Relaxed structures from a DFT study of B on N's site in Si3N4 (P31c)

They can include metastable forms and reference structures, such as a clean host or a free molecule. Learned potentials proposed many of the starting structures, and made any amorphous part.

A periodic cell (1 B, 47 N and 36 Si atoms, charge +2, net moment 2 μB), relaxed in HSE06:
84
Lattice="3.8763 -6.7139 5.6197 -7.7525 0 5.6197 -3.8763 -6.7139 -5.6197" pbc="T T T"
B -3.875 -6.715 -3.159
N -2.582 -8.935 -2.568
N -6.445 -6.723 -2.567
N -2.598 -4.484 -2.567
N -3.875 -6.715 -1.595
N -1.682 -11.142 -1.262
N -5.034 -9.349 -1.312
N -8.805 -6.399 -1.263
N -1.013 -6.401 -1.312
N -5.577 -4.393 -1.311
N -1.136 -2.603 -1.262
Si -3.549 -8.502 -1.212
Si -5.586 -6.102 -1.212
Si -2.489 -5.539 -1.211
Si -1.348 -9.954 -0.05
Si -7.945 -7.283 -0.051
Si -2.332 -2.906 -0.05
Si -6.17 -9.619 -0.01
Si -0.213 -7.25 -0.009
Si -5.242 -3.273 -0.01
N -2.631 -8.787 0.182
N -6.292 -6.755 0.181
N -2.702 -4.601 0.181
N -1.181 -10.728 1.518
N -5.566 -9.032 1.516
N -8.697 -7.039 1.518
N -1.02 -7.021 1.519
N -3.876 -6.715 1.52
N -5.035 -4.09 1.516
N -1.745 -2.375 1.519
Si -2.551 -7.822 1.624
Si -5.497 -7.305 1.624
Si -3.576 -5.016 1.624
Si 0.321 -11.512 1.682
Si -10.127 -7.949 1.681
Si -1.819 -0.682 1.682
N -3.893 -11.177 2.483
N -7.731 -4.467 2.483
N 0.001 -4.498 2.484
Si -4.191 -12.842 2.799
Si -2.344 -10.501 2.794
Si -5.241 -10.143 2.808
Si -0.223 -6.182 2.81
Si -7.919 -6.147 2.795
Si 1.592 -3.924 2.8
Si -6.16 -3.817 2.808
Si -1.361 -3.496 2.795
Si -9.024 -3.377 2.799
N -6.499 -11.328 3.044
N -2.692 -8.827 3.009
N -6.296 -6.682 3.011
N 1.433 -6.681 3.042
N -2.637 -4.634 3.009
N -6.559 -2.135 3.044
N -5.038 -9.323 4.33
N -1.035 -6.418 4.331
N -5.552 -4.403 4.33
Si -3.569 -8.409 4.448
N -3.874 -6.715 4.443
Si -5.495 -6.133 4.449
Si -2.561 -5.601 4.448
Si -6.448 -12.29 4.492
Si 2.24 -6.155 4.491
Si -7.417 -1.698 4.492
N -0.017 -8.959 5.284
N -7.746 -8.933 5.286
N -3.86 -2.252 5.284
Si -6.167 -9.561 5.608
Si -0.263 -7.278 5.609
Si -5.193 -3.305 5.608
N -2.639 -8.831 5.833
N -6.327 -6.727 5.833
N -2.66 -4.585 5.832
N -6.549 -11.255 5.862
N 1.394 -6.759 5.862
N -6.47 -2.13 5.862
N -5.549 -9 7.141
N -1.058 -7.022 7.141
N -5.017 -4.121 7.14
Si -2.579 -7.849 7.266
Si -5.504 -7.27 7.265
N -3.874 -6.714 7.3
Si -3.54 -5.024 7.265
N -3.876 -6.714 10.238

A periodic cell (1 B, 47 N and 36 Si atoms, charge +1, net moment 1 μB), relaxed in HSE06:
84
Lattice="3.8763 -6.7139 5.6197 -7.7525 0 5.6197 -3.8763 -6.7139 -5.6197" pbc="T T T"
B -3.884 -6.65 -3.256
N -2.561 -8.953 -2.561
N -6.431 -6.741 -2.583
N -2.59 -4.419 -2.55
N -3.864 -6.705 -1.619
N -5.033 -9.347 -1.314
N -8.797 -6.39 -1.26
N -1.015 -6.385 -1.312
N -5.583 -4.395 -1.313
N -1.124 -2.583 -1.252
N -1.673 -11.145 -1.244
Si -3.547 -8.479 -1.24
Si -5.567 -6.112 -1.236
Si -2.502 -5.522 -1.242
Si -2.332 -2.917 -0.052
Si -1.344 -9.935 -0.038
Si -6.166 -9.613 -0.01
Si -7.952 -7.278 -0.037
Si -0.215 -7.239 -0.013
Si -5.241 -3.278 -0.014
N -2.637 -8.766 0.167
N -6.289 -6.754 0.172
N -2.703 -4.611 0.177
N -1.173 -10.657 1.526
N -5.565 -9.027 1.521
N -8.727 -7.05 1.522
N -1.018 -7.019 1.524
N -3.877 -6.711 1.528
N -5.033 -4.088 1.519
N -1.768 -2.42 1.518
Si -2.553 -7.821 1.618
Si -5.499 -7.298 1.619
Si -3.57 -5.014 1.621
Si 0.295 -11.552 1.726
Si -10.209 -7.939 1.691
Si -1.741 -0.721 1.686
N -3.888 -11.176 2.485
N -7.732 -4.458 2.484
N 0.013 -4.508 2.498
Si -4.167 -12.848 2.802
Si -2.333 -10.491 2.783
Si -5.236 -10.143 2.812
Si -0.211 -6.189 2.818
Si -7.939 -6.143 2.785
Si 1.605 -3.922 2.819
Si -6.162 -3.812 2.807
Si -1.353 -3.505 2.793
Si -9.025 -3.356 2.811
N -6.496 -11.324 3.05
N -2.706 -8.819 3.01
N -6.304 -6.672 3.004
N 1.446 -6.681 3.05
N -2.628 -4.649 3.013
N -6.547 -2.127 3.044
N -5.04 -9.319 4.333
N -1.024 -6.424 4.341
N -5.546 -4.399 4.328
N -3.877 -6.712 4.449
Si -5.498 -6.128 4.445
Si -6.44 -12.272 4.515
Si -3.573 -8.407 4.451
Si 2.252 -6.157 4.508
Si -2.553 -5.609 4.454
Si -7.406 -1.69 4.496
N -0.018 -8.965 5.277
N -7.742 -8.915 5.274
N -3.86 -2.249 5.293
Si -6.175 -9.562 5.617
Si -0.241 -7.286 5.617
Si -5.194 -3.304 5.618
N -2.636 -8.83 5.832
N -6.328 -6.711 5.835
N -2.652 -4.583 5.834
N -6.558 -11.239 5.88
N 1.417 -6.787 5.872
N -6.47 -2.14 5.862
N -5.535 -8.985 7.137
N -1.047 -7.021 7.143
N -5.012 -4.128 7.145
Si -2.568 -7.846 7.264
Si -5.499 -7.261 7.263
N -3.865 -6.711 7.298
Si -3.532 -5.021 7.27
N -3.859 -6.708 10.233

A periodic cell (1 B, 47 N and 36 Si atoms), relaxed in HSE06:
84
Lattice="3.8763 -6.7139 5.6197 -7.7525 0 5.6197 -3.8763 -6.7139 -5.6197" pbc="T T T"
B -3.871 -6.71 -3.349
N -2.522 -8.952 -2.558
N -6.486 -6.759 -2.56
N -2.606 -4.421 -2.559
N -3.871 -6.71 -1.625
N -5.015 -9.352 -1.319
Si -3.531 -8.467 -1.263
N -1.013 -6.382 -1.319
Si -5.565 -6.13 -1.263
Si -2.52 -5.535 -1.263
N -5.587 -4.401 -1.318
N -1.673 -11.149 -1.245
N -8.815 -6.397 -1.246
N -1.128 -2.587 -1.245
Si -1.349 -9.939 -0.035
Si -6.151 -9.612 -0.019
Si -7.93 -7.283 -0.036
Si -0.219 -7.235 -0.019
Si -5.244 -3.286 -0.019
Si -2.338 -2.911 -0.036
N -2.637 -8.763 0.164
N -6.268 -6.755 0.165
N -2.711 -4.615 0.165
N -1.175 -10.657 1.525
N -5.564 -9.029 1.522
N -8.637 -7.074 1.526
N -1.018 -7.017 1.522
N -3.871 -6.711 1.538
N -5.034 -4.088 1.522
N -1.804 -2.403 1.526
Si -2.553 -7.825 1.616
Si -5.495 -7.296 1.615
Si -3.567 -5.012 1.616
Si 0.284 -11.602 1.715
Si -10.186 -7.865 1.715
Si -1.712 -0.667 1.714
N -3.899 -11.182 2.494
N -7.731 -4.451 2.494
N 0.015 -4.499 2.494
Si -4.185 -12.861 2.819
Si -2.337 -10.501 2.779
Si -5.24 -10.144 2.816
Si -0.215 -6.178 2.816
Si -7.92 -6.144 2.779
Si 1.612 -3.908 2.818
Si -6.162 -3.81 2.816
Si -1.358 -3.489 2.779
Si -9.042 -3.363 2.819
N -2.711 -8.824 3.01
N -6.281 -6.66 3.009
N -2.623 -4.651 3.01
N -6.502 -11.325 3.051
N 1.438 -6.681 3.051
N -6.553 -2.127 3.051
N -5.049 -9.317 4.339
N -1.026 -6.427 4.34
N -5.54 -4.391 4.338
Si -6.451 -12.279 4.518
Si -3.577 -8.41 4.451
N -3.872 -6.711 4.457
Si 2.24 -6.16 4.519
Si -5.491 -6.118 4.451
Si -2.547 -5.606 4.452
Si -7.404 -1.694 4.52
N -0.029 -8.965 5.275
N -7.745 -8.913 5.276
N -3.841 -2.256 5.276
Si -6.183 -9.567 5.626
Si -0.243 -7.285 5.627
Si -5.189 -3.282 5.625
N -2.645 -8.84 5.833
N -6.329 -6.71 5.835
N -2.642 -4.584 5.835
N -6.564 -11.239 5.873
N 1.396 -6.779 5.874
N -6.446 -2.116 5.875
N -5.538 -8.983 7.142
N -1.07 -7.018 7.144
N -5.007 -4.131 7.141
Si -2.579 -7.852 7.267
Si -5.505 -7.259 7.268
N -3.871 -6.711 7.296
Si -3.531 -5.022 7.267
N -3.872 -6.711 10.226

A periodic cell (1 B, 47 N and 36 Si atoms, charge -1, net moment 1 μB), relaxed in HSE06:
84
Lattice="3.8763 -6.7139 5.6197 -7.7525 0 5.6197 -3.8763 -6.7139 -5.6197" pbc="T T T"
B -3.871 -6.712 -3.932
N -2.561 -8.914 -2.561
N -6.435 -6.745 -2.562
N -2.619 -4.475 -2.561
N -5.01 -9.343 -1.303
N -1.024 -6.381 -1.302
N -5.582 -4.409 -1.302
N -1.668 -11.135 -1.246
Si -3.537 -8.414 -1.226
N -3.873 -6.712 -1.217
N -8.805 -6.407 -1.246
Si -5.514 -6.15 -1.225
Si -2.566 -5.57 -1.225
N -1.142 -2.591 -1.246
Si -1.343 -9.939 -0.017
Si -6.143 -9.607 -0.014
Si -7.931 -7.286 -0.018
Si -0.228 -7.231 -0.015
Si -5.244 -3.295 -0.014
Si -2.341 -2.908 -0.018
N -2.632 -8.79 0.188
N -6.291 -6.745 0.189
N -2.692 -4.599 0.189
N -1.147 -10.639 1.544
N -5.552 -9.028 1.526
N -8.634 -7.106 1.543
N -1.024 -7.008 1.526
N -5.038 -4.097 1.525
N -1.832 -2.388 1.542
Si -2.556 -7.831 1.626
Si -5.497 -7.291 1.627
N -3.871 -6.711 1.635
Si -3.561 -5.012 1.627
Si 0.308 -11.612 1.663
Si -10.205 -7.88 1.664
Si -1.717 -0.641 1.663
N -3.882 -11.186 2.504
N -7.742 -4.464 2.504
N 0.009 -4.482 2.502
Si -4.149 -12.871 2.827
Si -2.312 -10.511 2.793
Si -5.222 -10.145 2.814
Si -7.942 -6.162 2.794
Si -0.222 -6.163 2.814
Si 1.603 -3.872 2.827
Si -6.17 -3.824 2.814
Si -1.361 -3.46 2.793
Si -9.068 -3.391 2.827
N -6.486 -11.322 3.044
N -2.692 -8.831 3.023
N -6.298 -6.673 3.022
N 1.429 -6.67 3.044
N -2.625 -4.629 3.022
N -6.557 -2.142 3.043
N -5.04 -9.297 4.329
N -1.05 -6.429 4.327
N -5.527 -4.409 4.329
Si -6.444 -12.282 4.51
Si -3.564 -8.405 4.451
N -3.871 -6.711 4.475
Si 2.239 -6.153 4.51
Si -5.493 -6.133 4.451
Si -2.559 -5.596 4.451
Si -7.409 -1.699 4.51
N -0.036 -8.969 5.274
N -7.746 -8.903 5.275
N -3.833 -2.26 5.274
Si -6.176 -9.542 5.615
Si -0.27 -7.29 5.613
Si -5.171 -3.3 5.612
N -6.528 -11.202 5.836
N -2.641 -8.839 5.838
N 1.345 -6.767 5.835
N -6.33 -6.714 5.838
N -2.645 -4.58 5.838
N -6.432 -2.165 5.836
N -5.545 -8.986 7.154
N -1.065 -7.022 7.153
N -5.007 -4.124 7.151
Si -2.578 -7.853 7.272
Si -5.507 -7.26 7.273
N -3.872 -6.711 7.282
Si -3.53 -5.019 7.273
N -3.872 -6.712 10.117

A periodic cell (1 B, 47 N and 36 Si atoms, charge -2), relaxed in HSE06:
84
Lattice="3.8763 -6.7139 5.6197 -7.7525 0 5.6197 -3.8763 -6.7139 -5.6197" pbc="T T T"
B -3.875 -6.716 -3.935
N -2.549 -8.92 -2.56
N -6.448 -6.76 -2.56
N -2.629 -4.462 -2.561
N -5.007 -9.344 -1.3
N -1.033 -6.381 -1.301
N -5.585 -4.419 -1.3
N -1.666 -11.144 -1.243
Si -3.533 -8.4 -1.236
N -8.814 -6.412 -1.244
Si -5.506 -6.168 -1.235
Si -2.587 -5.574 -1.237
N -1.142 -2.586 -1.242
N -3.875 -6.714 -1.084
Si -1.344 -9.948 -0.013
Si -6.142 -9.606 -0.017
Si -7.942 -7.289 -0.013
Si -0.237 -7.233 -0.017
Si -5.245 -3.304 -0.018
Si -2.34 -2.906 -0.014
N -2.634 -8.799 0.188
N -6.301 -6.747 0.189
N -2.691 -4.597 0.189
N -1.146 -10.645 1.543
N -5.552 -9.029 1.526
N -8.642 -7.114 1.544
N -1.032 -7.009 1.525
N -5.04 -4.105 1.524
N -1.836 -2.387 1.543
Si -2.563 -7.838 1.625
Si -5.504 -7.288 1.624
Si -3.557 -5.017 1.625
Si 0.298 -11.669 1.661
Si -10.251 -7.851 1.662
N -3.874 -6.715 1.672
Si -1.672 -0.624 1.661
N -3.884 -11.192 2.507
N -7.747 -4.467 2.508
N 0.008 -4.483 2.507
Si -4.152 -12.882 2.832
Si -2.305 -10.524 2.791
Si -5.224 -10.151 2.813
Si -7.96 -6.168 2.791
Si -0.224 -6.164 2.813
Si 1.606 -3.871 2.833
Si -6.175 -3.827 2.812
Si -1.36 -3.451 2.791
Si -9.078 -3.39 2.834
N -6.488 -11.323 3.039
N -2.693 -8.841 3.021
N -6.308 -6.674 3.021
N 1.423 -6.673 3.039
N -2.623 -4.628 3.021
N -6.559 -2.147 3.04
N -5.044 -9.292 4.323
N -1.057 -6.438 4.323
N -5.523 -4.413 4.324
Si -3.564 -8.409 4.447
Si -5.497 -6.136 4.447
Si -2.562 -5.599 4.447
Si -6.459 -12.289 4.515
N -3.875 -6.714 4.472
Si 2.246 -6.165 4.515
Si -7.41 -1.686 4.516
N -0.042 -8.974 5.276
N -7.749 -8.904 5.276
N -3.834 -2.265 5.276
Si -6.178 -9.544 5.615
Si -0.272 -7.294 5.615
Si -5.174 -3.304 5.615
N -6.527 -11.196 5.831
N -2.645 -8.848 5.835
N 1.333 -6.769 5.831
N -6.339 -6.713 5.834
N -2.642 -4.581 5.834
N -6.43 -2.176 5.831
N -5.542 -8.986 7.152
N -1.075 -7.023 7.151
N -3.876 -6.715 7.245
N -5.008 -4.135 7.151
Si -2.585 -7.859 7.269
Si -5.511 -7.261 7.268
Si -3.529 -5.025 7.269
N -3.874 -6.713 9.998

A periodic cell (48 N and 36 Si atoms), relaxed in DD-RSH-CAM:
84
Lattice="3.8763 -6.7139 5.6197 -7.7525 0 5.6197 -3.8763 -6.7139 -5.6197" pbc="T T T"
N -3.876 -6.714 -3.978
N -2.681 -8.855 -2.601
N -6.328 -6.678 -2.601
N -2.62 -4.609 -2.601
N -1.688 -11.114 -1.276
N -5.036 -9.333 -1.276
N -8.781 -6.409 -1.276
N -1.028 -6.409 -1.276
N -5.564 -4.4 -1.276
N -1.16 -2.619 -1.276
Si -3.563 -8.415 -1.171
N -3.876 -6.714 -1.168
Si -5.506 -6.135 -1.172
Si -2.56 -5.592 -1.171
Si -1.348 -9.988 0.003
Si -6.181 -9.602 0.003
Si -7.975 -7.266 0.003
Si -0.223 -7.266 0.003
Si -5.224 -3.274 0.003
Si -2.305 -2.888 0.003
N -2.619 -8.819 0.209
N -6.328 -6.749 0.209
N -2.681 -4.573 0.209
N -1.16 -10.809 1.534
N -5.564 -9.028 1.534
N -8.781 -7.019 1.534
N -1.028 -7.019 1.534
N -5.037 -4.095 1.534
N -1.688 -2.314 1.534
Si 0.313 -11.726 1.639
Si -10.312 -7.836 1.638
Si -2.56 -7.836 1.639
Si -5.506 -7.293 1.638
N -3.876 -6.714 1.642
Si -3.563 -5.013 1.639
Si -1.63 -0.579 1.638
N -3.877 -11.19 2.518
N -7.753 -4.476 2.518
N 0 -4.476 2.518
Si -4.099 -12.875 2.812
Si -2.305 -10.54 2.812
Si -5.225 -10.154 2.813
Si -7.976 -6.161 2.812
Si -0.223 -6.162 2.812
Si -6.182 -3.826 2.813
Si 1.571 -3.826 2.813
Si -9.101 -3.44 2.813
Si -1.349 -3.44 2.813
N -6.496 -11.322 3.019
N -2.681 -8.855 3.019
N -6.328 -6.678 3.019
N 1.425 -6.678 3.019
N -2.62 -4.609 3.019
N -6.558 -2.141 3.019
N -5.036 -9.333 4.344
N -1.028 -6.409 4.344
N -5.564 -4.4 4.344
Si -6.436 -12.306 4.448
Si -3.563 -8.415 4.448
Si -5.506 -6.135 4.448
Si 2.246 -6.135 4.448
Si -2.56 -5.592 4.448
Si -7.439 -1.701 4.448
N -3.876 -6.714 4.452
N -7.753 -8.952 5.328
N 0 -8.952 5.328
N -3.876 -2.238 5.328
Si -6.181 -9.602 5.622
Si -0.223 -7.266 5.622
Si -5.224 -3.274 5.622
N -6.557 -11.287 5.829
N -2.619 -8.819 5.829
N -6.328 -6.749 5.829
N 1.425 -6.75 5.829
N -2.681 -4.573 5.829
N -6.496 -2.105 5.829
N -5.564 -9.028 7.154
N -1.028 -7.019 7.153
N -5.037 -4.095 7.154
Si -2.56 -7.836 7.258
Si -5.506 -7.293 7.258
N -3.876 -6.714 7.261
Si -3.563 -5.013 7.258
N -3.876 -6.714 10.071

A periodic cell (1 B, 47 N and 36 Si atoms, charge +2, net moment 2 μB), relaxed in DD-RSH-CAM:
84
Lattice="3.8763 -6.7139 5.6197 -7.7525 0 5.6197 -3.8763 -6.7139 -5.6197" pbc="T T T"
B -3.874 -6.714 -3.154
N -2.592 -8.941 -2.572
N -6.444 -6.711 -2.572
N -2.587 -4.489 -2.573
N -3.874 -6.715 -1.603
N -1.682 -11.142 -1.261
N -5.033 -9.352 -1.307
N -8.806 -6.399 -1.26
N -1.012 -6.399 -1.308
N -5.58 -4.393 -1.308
N -1.136 -2.602 -1.259
Si -3.55 -8.504 -1.214
Si -5.587 -6.102 -1.214
Si -2.488 -5.537 -1.215
Si -1.345 -9.956 -0.046
Si -6.172 -9.618 -0.005
Si -7.946 -7.284 -0.046
Si -0.21 -7.251 -0.006
Si -5.241 -3.274 -0.006
Si -2.333 -2.904 -0.046
N -2.622 -8.783 0.172
N -6.291 -6.764 0.173
N -2.709 -4.597 0.173
N -1.182 -10.722 1.525
N -5.568 -9.032 1.52
N -8.692 -7.043 1.525
N -1.023 -7.023 1.518
N -3.874 -6.713 1.518
N -5.035 -4.089 1.52
N -1.751 -2.378 1.524
Si -2.555 -7.823 1.619
Si -5.494 -7.305 1.618
Si -3.575 -5.016 1.619
Si 0.323 -11.494 1.683
Si -10.113 -7.96 1.683
Si -1.835 -0.689 1.683
N -3.897 -11.176 2.5
N -7.728 -4.465 2.5
N -0.001 -4.504 2.501
Si -4.193 -12.84 2.804
Si -2.347 -10.503 2.798
Si -5.242 -10.141 2.813
Si -0.222 -6.186 2.81
Si -7.92 -6.143 2.798
Si 1.588 -3.928 2.803
Si -6.16 -3.816 2.812
Si -1.358 -3.496 2.798
Si -9.02 -3.376 2.804
N -6.493 -11.337 3.036
N -2.702 -8.831 3.001
N -6.294 -6.671 3
N 1.438 -6.67 3.037
N -2.627 -4.641 3.001
N -6.569 -2.135 3.036
N -5.04 -9.319 4.333
N -1.036 -6.421 4.33
N -5.547 -4.402 4.332
Si -3.569 -8.407 4.442
N -3.875 -6.714 4.437
Si -5.493 -6.132 4.441
Si -2.562 -5.604 4.443
Si -6.449 -12.289 4.491
Si 2.241 -6.156 4.492
Si -7.416 -1.698 4.492
N -0.018 -8.959 5.299
N -7.748 -8.932 5.299
N -3.859 -2.251 5.3
Si -6.17 -9.556 5.611
Si -0.266 -7.28 5.61
Si -5.189 -3.306 5.611
N -2.631 -8.822 5.823
N -6.321 -6.737 5.823
N -2.671 -4.583 5.823
N -6.56 -11.248 5.856
N 1.394 -6.773 5.856
N -6.458 -2.121 5.857
N -5.548 -9.001 7.144
N -1.057 -7.022 7.144
N -5.018 -4.121 7.145
Si -2.579 -7.847 7.261
Si -5.505 -7.27 7.261
N -3.875 -6.715 7.294
Si -3.541 -5.026 7.261
N -3.874 -6.715 10.229

A periodic cell (1 B, 47 N and 36 Si atoms, charge +1, net moment 1 μB), relaxed in DD-RSH-CAM:
84
Lattice="3.8763 -6.7139 5.6197 -7.7525 0 5.6197 -3.8763 -6.7139 -5.6197" pbc="T T T"
B -3.888 -6.645 -3.258
N -2.572 -8.955 -2.568
N -6.43 -6.728 -2.586
N -2.582 -4.428 -2.551
N -3.866 -6.704 -1.626
N -5.029 -9.347 -1.314
N -8.796 -6.395 -1.259
N -1.013 -6.384 -1.307
N -5.585 -4.394 -1.312
N -1.128 -2.584 -1.252
N -1.672 -11.144 -1.244
Si -3.543 -8.477 -1.241
Si -5.568 -6.111 -1.236
Si -2.503 -5.525 -1.241
Si -1.34 -9.938 -0.032
Si -6.164 -9.612 -0.011
Si -7.953 -7.281 -0.032
Si -0.213 -7.24 -0.01
Si -5.24 -3.278 -0.012
Si -2.332 -2.915 -0.046
N -2.625 -8.761 0.161
N -6.288 -6.764 0.166
N -2.712 -4.606 0.171
N -1.176 -10.653 1.533
N -5.563 -9.03 1.52
N -8.719 -7.045 1.529
N -1.018 -7.019 1.524
N -3.877 -6.711 1.526
N -5.033 -4.088 1.52
N -1.772 -2.42 1.524
Si -2.555 -7.82 1.614
Si -5.496 -7.3 1.614
Si -3.57 -5.015 1.617
Si 0.299 -11.536 1.725
Si -10.192 -7.947 1.687
Si -1.759 -0.724 1.685
N -3.891 -11.176 2.502
N -7.729 -4.455 2.501
N 0.012 -4.509 2.514
Si -4.17 -12.848 2.803
Si -2.338 -10.49 2.787
Si -5.234 -10.14 2.817
Si -0.214 -6.188 2.82
Si -7.934 -6.139 2.793
Si 1.603 -3.922 2.822
Si -6.16 -3.817 2.813
Si -1.353 -3.507 2.796
Si -9.026 -3.359 2.813
N -6.487 -11.329 3.041
N -2.716 -8.82 3.003
N -6.299 -6.665 2.995
N 1.448 -6.669 3.042
N -2.621 -4.656 3.006
N -6.56 -2.134 3.036
N -5.044 -9.318 4.34
N -1.025 -6.427 4.344
N -5.541 -4.397 4.334
Si -3.575 -8.407 4.447
N -3.876 -6.712 4.445
Si -5.496 -6.127 4.439
Si -2.554 -5.61 4.449
Si -6.439 -12.275 4.509
Si 2.255 -6.157 4.504
Si -7.408 -1.693 4.493
N -0.018 -8.966 5.293
N -7.743 -8.914 5.288
N -3.857 -2.251 5.306
Si -6.178 -9.562 5.624
Si -0.243 -7.289 5.621
Si -5.19 -3.302 5.623
N -2.629 -8.823 5.824
N -6.323 -6.72 5.826
N -2.662 -4.58 5.825
N -6.566 -11.238 5.869
N 1.418 -6.798 5.86
N -6.462 -2.132 5.854
N -5.535 -8.983 7.142
N -1.051 -7.022 7.145
N -5.013 -4.129 7.149
Si -2.572 -7.846 7.261
Si -5.498 -7.26 7.26
N -3.865 -6.709 7.291
Si -3.532 -5.021 7.266
N -3.858 -6.71 10.223

A periodic cell (1 B, 47 N and 36 Si atoms), relaxed in DD-RSH-CAM:
84
Lattice="3.8763 -6.7139 5.6197 -7.7525 0 5.6197 -3.8763 -6.7139 -5.6197" pbc="T T T"
B -3.87 -6.71 -3.353
N -2.532 -8.957 -2.563
N -6.486 -6.748 -2.564
N -2.596 -4.428 -2.564
N -3.871 -6.709 -1.627
N -5.018 -9.353 -1.316
Si -3.533 -8.469 -1.266
N -1.011 -6.385 -1.316
Si -5.565 -6.127 -1.265
Si -2.518 -5.536 -1.266
N -5.586 -4.398 -1.314
N -1.672 -11.147 -1.241
N -8.814 -6.399 -1.243
N -1.13 -2.587 -1.242
Si -1.348 -9.938 -0.03
Si -6.153 -9.612 -0.015
Si -7.93 -7.284 -0.031
Si -0.218 -7.237 -0.015
Si -5.243 -3.284 -0.015
Si -2.34 -2.911 -0.031
N -2.632 -8.758 0.157
N -6.266 -6.762 0.158
N -2.719 -4.613 0.158
N -1.181 -10.656 1.53
N -5.562 -9.03 1.525
N -8.633 -7.07 1.53
N -1.018 -7.015 1.524
N -3.871 -6.711 1.535
N -5.036 -4.088 1.524
N -1.803 -2.409 1.531
Si -2.553 -7.824 1.612
Si -5.493 -7.296 1.611
Si -3.568 -5.013 1.611
Si 0.286 -11.589 1.712
Si -10.176 -7.873 1.713
Si -1.725 -0.672 1.712
N -3.901 -11.18 2.507
N -7.729 -4.45 2.506
N 0.015 -4.501 2.507
Si -4.185 -12.857 2.823
Si -2.341 -10.499 2.784
Si -5.239 -10.145 2.82
Si -0.216 -6.178 2.821
Si -7.917 -6.141 2.784
Si 1.61 -3.91 2.823
Si -6.162 -3.81 2.82
Si -1.357 -3.493 2.784
Si -9.038 -3.365 2.823
N -6.496 -11.33 3.043
N -2.72 -8.824 3.003
N -6.277 -6.652 3.002
N 1.44 -6.673 3.044
N -2.619 -4.658 3.003
N -6.561 -2.128 3.044
N -5.051 -9.316 4.342
N -1.027 -6.43 4.342
N -5.538 -4.39 4.341
Si -3.578 -8.409 4.447
Si -5.489 -6.118 4.447
Si -2.548 -5.608 4.448
Si -6.45 -12.28 4.514
N -3.872 -6.711 4.451
Si 2.241 -6.159 4.515
Si -7.405 -1.694 4.516
N -0.028 -8.965 5.288
N -7.746 -8.913 5.289
N -3.841 -2.256 5.289
Si -6.185 -9.564 5.63
Si -0.244 -7.288 5.63
Si -5.186 -3.282 5.628
N -2.639 -8.833 5.827
N -6.325 -6.719 5.828
N -2.651 -4.582 5.828
N -6.572 -11.235 5.864
N 1.396 -6.787 5.865
N -6.439 -2.112 5.865
N -5.537 -8.985 7.146
N -1.069 -7.016 7.147
N -5.01 -4.131 7.145
Si -2.579 -7.849 7.263
Si -5.503 -7.261 7.265
N -3.871 -6.711 7.29
Si -3.534 -5.023 7.263
N -3.872 -6.711 10.219

A periodic cell (1 B, 47 N and 36 Si atoms, charge -1, net moment 1 μB), relaxed in DD-RSH-CAM:
84
Lattice="3.8763 -6.7139 5.6197 -7.7525 0 5.6197 -3.8763 -6.7139 -5.6197" pbc="T T T"
B -3.871 -6.712 -3.939
N -2.571 -8.918 -2.566
N -6.432 -6.733 -2.567
N -2.611 -4.482 -2.566
N -5.014 -9.344 -1.299
N -1.022 -6.384 -1.298
N -5.581 -4.405 -1.298
N -1.668 -11.132 -1.243
Si -3.539 -8.414 -1.226
N -3.873 -6.712 -1.22
N -8.803 -6.409 -1.243
Si -5.513 -6.147 -1.226
Si -2.565 -5.572 -1.226
N -1.145 -2.592 -1.243
Si -1.342 -9.938 -0.012
Si -6.147 -9.606 -0.01
Si -7.93 -7.288 -0.013
Si -0.227 -7.233 -0.01
Si -5.242 -3.292 -0.01
Si -2.343 -2.908 -0.013
N -2.626 -8.784 0.183
N -6.289 -6.754 0.184
N -2.701 -4.596 0.183
N -1.153 -10.64 1.547
N -5.551 -9.03 1.529
N -8.632 -7.1 1.547
N -1.023 -7.006 1.529
N -5.041 -4.097 1.528
N -1.828 -2.392 1.546
Si -2.555 -7.829 1.623
Si -5.496 -7.292 1.623
N -3.87 -6.711 1.63
Si -3.562 -5.013 1.624
Si 0.309 -11.602 1.66
Si -10.196 -7.885 1.661
Si -1.726 -0.645 1.66
N -3.883 -11.184 2.516
N -7.74 -4.464 2.516
N 0.009 -4.484 2.515
Si -4.149 -12.868 2.832
Si -2.315 -10.51 2.799
Si -5.222 -10.146 2.819
Si -7.94 -6.159 2.8
Si -0.221 -6.162 2.818
Si 1.6 -3.873 2.831
Si -6.171 -3.825 2.819
Si -1.36 -3.463 2.798
Si -9.065 -3.393 2.832
N -6.481 -11.327 3.036
N -2.7 -8.831 3.016
N -6.294 -6.666 3.015
N 1.431 -6.663 3.036
N -2.62 -4.636 3.016
N -6.565 -2.143 3.035
N -5.042 -9.297 4.333
N -1.049 -6.431 4.331
N -5.526 -4.407 4.332
Si -3.565 -8.405 4.447
Si -5.492 -6.132 4.447
Si -2.559 -5.598 4.447
Si -6.444 -12.283 4.504
N -3.871 -6.711 4.469
Si 2.239 -6.151 4.505
Si -7.411 -1.699 4.505
N -0.035 -8.969 5.287
N -7.746 -8.904 5.289
N -3.833 -2.259 5.288
Si -6.177 -9.541 5.619
Si -0.27 -7.292 5.617
Si -5.17 -3.299 5.615
N -6.536 -11.199 5.826
N -2.636 -8.832 5.83
N 1.346 -6.775 5.825
N -6.327 -6.723 5.831
N -2.655 -4.579 5.831
N -6.425 -2.159 5.827
N -5.543 -8.989 7.157
N -1.063 -7.019 7.156
N -5.01 -4.124 7.154
Si -2.577 -7.851 7.268
Si -5.506 -7.262 7.269
N -3.872 -6.711 7.275
Si -3.533 -5.019 7.269
N -3.872 -6.712 10.11
